Relaxed structures: Mg2ScCu

Films of Mg2ScCu with (100) faces were cut to different thicknesses. Each has the bulk's composition, and bare surfaces. Indices refer to the conventional cell of the ordered crystal (I4/mmm). On the tetragonal axes of the simpler crystal in which Mg and Sc aren't told apart, (100) is of the type {110}. The in-plane lattice was held at the bulk's, and all atoms relaxed.

Mg2ScCu (I4/mmm), relaxed in PBEsol:
{"group": "I4/mmm", "cell": {"a": 4.443, "c": 15.531}, "sites": [["Cu", "4d", 0, 0.5, 0.25], ["Mg", "4c", 0, 0.5, 0], ["Mg", "4e", 0, 0, 0.3527], ["Sc", "4e", 0, 0, 0.1512]]}

The (100) surface of Mg2ScCu (I4/mmm), 4.5 Å film, relaxed in r2SCAN:
16
Lattice="4.4688 0 0 -0.0001 15.6439 0 0 0 15.23" pbc="T T F"
Mg 0 0 6.289
Mg 2.234 2.416 6.255
Mg 2.234 13.228 6.255
Sc 2.234 5.607 6.734
Sc 2.234 10.037 6.734
Cu 0 4.062 6.783
Cu -0.001 11.582 6.783
Mg -0.001 7.822 6.874
Mg 2.234 0 8.356
Cu 2.234 3.76 8.447
Cu 2.234 11.884 8.447
Sc 0 2.215 8.496
Sc -0.001 13.429 8.496
Mg 2.234 7.822 8.941
Mg 0 5.406 8.975
Mg -0.001 10.238 8.975

The (100) surface of Mg2ScCu (I4/mmm), 4.5 Å film, relaxed in PBEsol:
16
Lattice="4.4428 0.0002 0 0.0005 15.5304 0 0 0 15.23" pbc="T T F"
Mg 0 0 6.236
Mg 2.221 2.433 6.206
Mg 2.221 13.098 6.206
Cu 0 4.073 6.784
Sc 2.221 5.587 6.795
Sc 2.221 9.944 6.794
Cu 4.443 11.458 6.784
Mg 0 7.765 6.894
Mg 2.221 0 8.336
Sc 4.442 2.178 8.435
Cu 2.221 3.693 8.447
Cu 2.221 11.838 8.446
Sc 0 13.352 8.436
Mg 4.442 5.333 9.024
Mg 2.221 7.765 8.994
Mg 0 10.198 9.024

The (100) surface of Mg2ScCu (I4/mmm), 6.7 Å film, relaxed in r2SCAN:
24
Lattice="4.4688 0 0 -0.0001 15.6439 0 0 0 17.4567" pbc="T T F"
Mg 4.468 0 6.536
Mg 2.234 2.3 6.474
Mg 2.234 13.345 6.474
Sc 2.234 5.45 6.564
Mg 4.468 7.822 6.6
Sc 2.234 10.194 6.564
Cu 4.468 3.915 6.697
Cu 4.468 11.73 6.697
Mg 2.234 0 8.728
Sc 4.468 2.3 8.728
Cu 2.234 3.905 8.728
Mg 4.468 5.547 8.728
Mg 2.234 7.822 8.728
Mg 4.468 10.097 8.728
Cu 2.234 11.739 8.728
Sc 4.468 13.344 8.728
Cu 4.468 3.915 10.76
Cu 4.468 11.73 10.76
Mg 4.468 0 10.921
Sc 2.234 5.45 10.892
Mg 4.468 7.822 10.856
Sc 2.234 10.194 10.892
Mg 2.234 2.3 10.983
Mg 2.234 13.345 10.983

The (100) surface of Mg2ScCu (I4/mmm), 6.7 Å film, relaxed in PBEsol:
24
Lattice="4.4428 0.0002 0 0.0005 15.5304 0 0 0 17.4567" pbc="T T F"
Mg 4.442 0 6.541
Mg 2.221 2.291 6.478
Mg 2.221 13.24 6.478
Sc 2.221 5.415 6.579
Mg 4.442 7.765 6.574
Sc 2.221 10.116 6.579
Cu 4.442 3.894 6.71
Cu 4.443 11.637 6.71
Mg 2.221 0 8.728
Sc 4.442 2.278 8.728
Cu 2.221 3.879 8.728
Mg 4.442 5.521 8.728
Mg 2.221 7.765 8.728
Mg 4.443 10.01 8.728
Cu 2.221 11.652 8.728
Sc 4.443 13.253 8.728
Cu 4.442 3.894 10.746
Cu 4.442 11.637 10.746
Mg 4.442 0 10.916
Sc 2.221 5.415 10.877
Mg 4.442 7.765 10.882
Sc 2.221 10.116 10.877
Mg 2.221 2.291 10.979
Mg 2.221 13.24 10.979

The (100) surface of Mg2ScCu (I4/mmm), 8.9 Å film, relaxed in r2SCAN:
32
Lattice="4.4688 0 0 -0.0001 15.6439 0 0 0 19.6833" pbc="T T F"
Mg 2.234 2.376 6.483
Sc 2.234 5.558 6.527
Sc 2.234 10.086 6.527
Mg 2.234 13.268 6.483
Mg 4.468 0 6.553
Mg 4.468 7.822 6.599
Cu 4.468 4.057 6.716
Cu 4.468 11.587 6.716
Mg 2.234 0 8.64
Sc 4.468 2.386 8.695
Cu 2.234 3.987 8.658
Cu 2.234 11.657 8.658
Sc 4.468 13.259 8.695
Mg 4.468 5.581 8.817
Mg 2.234 7.822 8.802
Mg 4.468 10.063 8.817
Mg 4.468 0 10.882
Mg 2.234 2.241 10.866
Mg 2.234 13.403 10.866
Cu 4.468 3.835 11.026
Sc 2.234 5.437 10.988
Mg 4.468 7.822 11.043
Sc 2.234 10.208 10.988
Cu 4.468 11.809 11.026
Cu 2.234 3.765 12.967
Cu 2.234 11.879 12.967
Mg 2.234 0 13.084
Mg 2.234 7.822 13.131
Sc 4.468 2.264 13.156
Mg 4.468 5.446 13.2
Mg 4.468 10.198 13.2
Sc 4.468 13.38 13.156

The (100) surface of Mg2ScCu (I4/mmm), 8.9 Å film, relaxed in PBEsol:
32
Lattice="4.4428 0.0002 0 0.0005 15.5304 0 0 0 19.6833" pbc="T T F"
Mg 4.442 0 6.549
Mg 2.221 2.372 6.487
Mg 2.221 13.159 6.487
Sc 2.221 5.529 6.558
Mg 4.442 7.766 6.6
Sc 2.221 10.001 6.558
Cu 4.442 4.046 6.739
Cu 4.442 11.485 6.739
Mg 2.221 0 8.637
Sc 4.442 2.361 8.691
Cu 2.221 3.96 8.669
Cu 2.221 11.571 8.669
Sc 4.442 13.17 8.691
Mg 4.442 5.545 8.839
Mg 2.221 7.765 8.814
Mg 4.442 9.986 8.839
Mg 2.221 2.221 10.844
Mg 2.221 13.31 10.844
Mg 4.442 0 10.869
Cu 4.442 3.806 11.014
Sc 2.221 5.405 10.992
Mg 4.442 7.766 11.047
Sc 2.221 10.126 10.992
Cu 4.442 11.725 11.014
Cu 2.221 3.72 12.944
Cu 2.221 11.811 12.944
Mg 2.221 0 13.083
Sc 4.442 2.236 13.126
Mg 2.221 7.765 13.135
Sc 4.443 13.295 13.126
Mg 4.442 5.394 13.196
Mg 4.442 10.137 13.196

The (100) surface of Mg2ScCu (I4/mmm), 11.1 Å film, relaxed in r2SCAN:
40
Lattice="4.4688 0 0 -0.0001 15.6439 0 0 0 21.91" pbc="T T F"
Mg 2.233 2.352 6.434
Mg 2.233 13.292 6.434
Mg 4.468 0 6.503
Sc 2.233 5.509 6.554
Mg 4.468 7.822 6.638
Sc 2.233 10.135 6.554
Cu 4.468 3.994 6.7
Cu 4.468 11.65 6.7
Mg 2.234 0 8.661
Sc 4.468 2.325 8.678
Cu 2.233 3.891 8.659
Cu 2.233 11.753 8.659
Sc 4.468 13.319 8.678
Mg 4.468 5.518 8.796
Mg 2.233 7.822 8.79
Mg 4.468 10.126 8.796
Mg 4.468 0 10.955
Mg 2.233 2.252 10.955
Cu 4.468 3.8 10.955
Sc 2.233 5.375 10.955
Mg 4.468 7.822 10.955
Sc 2.233 10.269 10.955
Cu 4.468 11.844 10.955
Mg 2.233 13.392 10.955
Mg 4.468 5.518 13.114
Mg 2.233 7.822 13.12
Mg 4.468 10.126 13.114
Mg 2.234 0 13.249
Sc 4.468 2.325 13.232
Sc 4.468 13.319 13.232
Cu 2.233 3.891 13.251
Cu 2.233 11.753 13.251
Cu 4.468 3.994 15.21
Cu 4.468 11.65 15.21
Mg 4.468 7.822 15.272
Mg 4.468 0 15.407
Sc 2.233 5.509 15.356
Sc 2.233 10.135 15.356
Mg 2.233 2.352 15.476
Mg 2.233 13.292 15.476

The (100) surface of Mg2ScCu (I4/mmm), 11.1 Å film, relaxed in PBEsol:
40
Lattice="4.4428 0.0002 0 0.0005 15.5304 0 0 0 21.91" pbc="T T F"
Mg 4.442 0 6.525
Mg 2.221 2.34 6.455
Mg 2.221 13.191 6.455
Sc 2.221 5.473 6.584
Mg 4.442 7.765 6.63
Sc 2.221 10.057 6.584
Cu 4.442 3.972 6.727
Cu 4.442 11.559 6.727
Mg 2.221 0 8.682
Sc 4.442 2.305 8.692
Cu 2.221 3.864 8.677
Cu 2.221 11.666 8.677
Sc 4.442 13.226 8.692
Mg 4.442 5.485 8.814
Mg 2.221 7.765 8.796
Mg 4.442 10.046 8.814
Mg 4.442 0 10.955
Mg 2.221 2.245 10.955
Cu 4.442 3.779 10.955
Sc 2.221 5.346 10.955
Mg 4.442 7.766 10.955
Sc 2.221 10.185 10.955
Cu 4.442 11.752 10.955
Mg 2.221 13.286 10.955
Mg 4.442 5.485 13.096
Mg 2.221 7.765 13.114
Mg 4.442 10.046 13.096
Mg 2.221 0 13.228
Sc 4.442 2.305 13.218
Cu 2.221 3.864 13.233
Cu 2.221 11.666 13.233
Sc 4.442 13.226 13.218
Cu 4.442 3.972 15.183
Cu 4.442 11.559 15.183
Sc 2.221 5.473 15.326
Mg 4.442 7.766 15.28
Sc 2.221 10.057 15.326
Mg 4.442 0 15.385
Mg 2.221 2.34 15.455
Mg 2.221 13.191 15.455
